Relaxed structures: TiFe2Ir

In TiFe2Ir, one Ir atom in 8 was replaced by Ru, Ag or Au. All runs used one cell of 32 atoms, in which the atoms and the lattice relaxed.

TiFe2Ir (F-43m), spin-polarized, relaxed in r2SCAN (doubtful):
{"group": "F-43m", "cell": {"a": 5.985}, "sites": [["Fe", "4b", 0, 0, 0.5], ["Fe", "4d", 0.25, 0.25, 0.75], ["Ir", "4c", 0.25, 0.25, 0.25], ["Ti", "4a", 0, 0, 0]]}

Ru substituting for Ir in TiFe2Ir (F-43m), 1 in 8, spin-polarized, relaxed in r2SCAN (doubtful):
{"group": "F-43m", "cell": {"a": 11.96}, "sites": [["Fe", "4c", 0.25, 0.25, 0.25], ["Fe", "4d", 0.25, 0.25, 0.75], ["Fe", "16e", 0.1244, 0.1244, 0.8756], ["Fe", "16e", 0.1251, 0.1251, 0.3749], ["Fe", "24f", 0, 0, 0.2504], ["Ir", "4b", 0, 0, 0.5], ["Ir", "24g", 0.0001, 0.25, 0.75], ["Ru", "4a", 0, 0, 0], ["Ti", "16e", 0.1242, 0.1242, 0.1242], ["Ti", "16e", 0.1251, 0.1251, 0.6251]]}

Ru substituting for Ir in TiFe2Ir (F-43m), 1 in 8, spin-polarized, relaxed in PBEsol:
{"group": "F-43m", "cell": {"a": 11.816}, "sites": [["Fe", "4c", 0.25, 0.25, 0.25], ["Fe", "4d", 0.25, 0.25, 0.75], ["Fe", "16e", 0.1243, 0.1243, 0.8757], ["Fe", "16e", 0.1251, 0.1251, 0.3749], ["Fe", "24f", 0, 0, 0.2505], ["Ir", "4b", 0, 0, 0.5], ["Ir", "24g", 0.0001, 0.25, 0.75], ["Ru", "4a", 0, 0, 0], ["Ti", "16e", 0.124, 0.124, 0.124], ["Ti", "16e", 0.1251, 0.1251, 0.6251]]}

Ag substituting for Ir in TiFe2Ir (F-43m), 1 in 8, spin-polarized, relaxed in r2SCAN (doubtful):
{"group": "F-43m", "cell": {"a": 11.995}, "sites": [["Ag", "4a", 0, 0, 0], ["Fe", "4c", 0.25, 0.25, 0.25], ["Fe", "4d", 0.25, 0.25, 0.75], ["Fe", "16e", 0.1244, 0.1244, 0.3756], ["Fe", "16e", 0.1263, 0.1263, 0.8737], ["Fe", "24f", 0, 0, 0.2499], ["Ir", "4b", 0, 0, 0.5], ["Ir", "24g", 0.0003, 0.25, 0.75], ["Ti", "16e", 0.1251, 0.1251, 0.6251], ["Ti", "16e", 0.1275, 0.1275, 0.1275]]}

Ag substituting for Ir in TiFe2Ir (F-43m), 1 in 8, spin-polarized, relaxed in PBEsol:
{"group": "F-43m", "cell": {"a": 11.845}, "sites": [["Ag", "4a", 0, 0, 0], ["Fe", "4c", 0.25, 0.25, 0.25], ["Fe", "4d", 0.25, 0.25, 0.75], ["Fe", "16e", 0.1244, 0.1244, 0.3756], ["Fe", "16e", 0.1262, 0.1262, 0.8738], ["Fe", "24f", 0, 0, 0.2506], ["Ir", "4b", 0, 0, 0.5], ["Ir", "24g", 0.0001, 0.25, 0.75], ["Ti", "16e", 0.125, 0.125, 0.625], ["Ti", "16e", 0.1271, 0.1271, 0.1271]]}

Au substituting for Ir in TiFe2Ir (F-43m), 1 in 8, spin-polarized, relaxed in r2SCAN (doubtful):
{"group": "F-43m", "cell": {"a": 12.006}, "sites": [["Au", "4a", 0, 0, 0], ["Fe", "4c", 0.25, 0.25, 0.25], ["Fe", "4d", 0.25, 0.25, 0.75], ["Fe", "16e", 0.1245, 0.1245, 0.3755], ["Fe", "16e", 0.1274, 0.1274, 0.8726], ["Fe", "24f", 0, 0, 0.2499], ["Ir", "4b", 0, 0, 0.5], ["Ir", "24g", 0.0001, 0.25, 0.25], ["Ti", "16e", 0.1247, 0.1247, 0.6247], ["Ti", "16e", 0.1279, 0.1279, 0.1279]]}

Au substituting for Ir in TiFe2Ir (F-43m), 1 in 8, spin-polarized, relaxed in PBEsol:
{"group": "F-43m", "cell": {"a": 11.853}, "sites": [["Au", "4a", 0, 0, 0], ["Fe", "4c", 0.25, 0.25, 0.25], ["Fe", "4d", 0.25, 0.25, 0.75], ["Fe", "16e", 0.1244, 0.1244, 0.3756], ["Fe", "16e", 0.1272, 0.1272, 0.8728], ["Fe", "24f", 0, 0, 0.2504], ["Ir", "4b", 0, 0, 0.5], ["Ir", "24g", 0.0002, 0.25, 0.25], ["Ti", "16e", 0.1249, 0.1249, 0.6249], ["Ti", "16e", 0.1274, 0.1274, 0.1274]]}
